Trigonal RbNbN2 from first principles

RbNbN2 was derived from NaNbN2 (R-3m) by replacing Na by Rb.

Method
r2SCAN: meta-GGA DFT (VASP), gave the structure
G0W0@PBE: many-body GW (VASP), at the r2SCAN geometry
PBE: plane-wave DFT (VASP), relaxed for itself

Computing times, on virtual CPUs of a shared server
Method | k-points | One run
r2SCAN (VASP) | 11×11×11 | not given
r2SCAN (GPAW) | 11×11×11 | 6.2 min on 8 CPUs
PBE (VASP) | 11×11×11 | not given
MS2 (GPAW) | 11×11×11 | 5.8 min on 8 CPUs
PBE0@PBE (GPAW) | 6×6×6 | 14 min on 2 CPUs
G0W0@PBE (VASP) | 5×5×5 | not given
One run is the wall time to compute the 4-atom cell from scratch, at fixed geometry with those k-points, plus any analysis of its bands, orbitals and charges, which differs between methods.

A machine-learned potential finds that this structure, once disturbed, distorts and gains at least 39 meV per atom. The G0W0@PBE k-mesh misses a band edge, which was reached by a step of 0.30 eV along the r2SCAN bands.

Structure
The crystal is trigonal (R-3m). Its primitive cell in JSON:
{"lattice_angstrom": [[0.0, 3.1871, 0.0], [-2.7601, 1.5936, 0.0], [0.92, -1.5936, 6.648]], "species": ["N", "N", "Rb", "Nb"], "fractional": [[0.7203, 0.7203, 0.1609], [0.2797, 0.2797, 0.8391], [0.5, 0.5, 0.5], [0.0, 0.0, 0.0]]}

Nb has 6 N at 2.13 Å.

Stability
At 0 K, PBE finds it unstable, with imaginary vibration at the zone centre (down to 203i cm⁻¹).

Properties
Property | r2SCAN | G0W0@PBE | PBE
Band gap (eV) | 1.10 | 1.34 | 0.80
Formation energy (eV/atom) | −0.834 | n/a | −0.594
Volume per atom (Å³) | 14.62 | n/a | 14.79
Bulk modulus (GPa) | n/a | n/a | 122
Harmonic-mean electron mass (m_e) | 0.502 | n/a | 0.484
Harmonic-mean hole mass (m_e) | 0.34 | n/a | 0.32

In r2SCAN the gap is indirect; the valence edge is mainly N p; the conduction edge is mainly Nb d. The hybrid PBE0@PBE in the program GPAW disagrees on the band gap, giving 2.46 eV.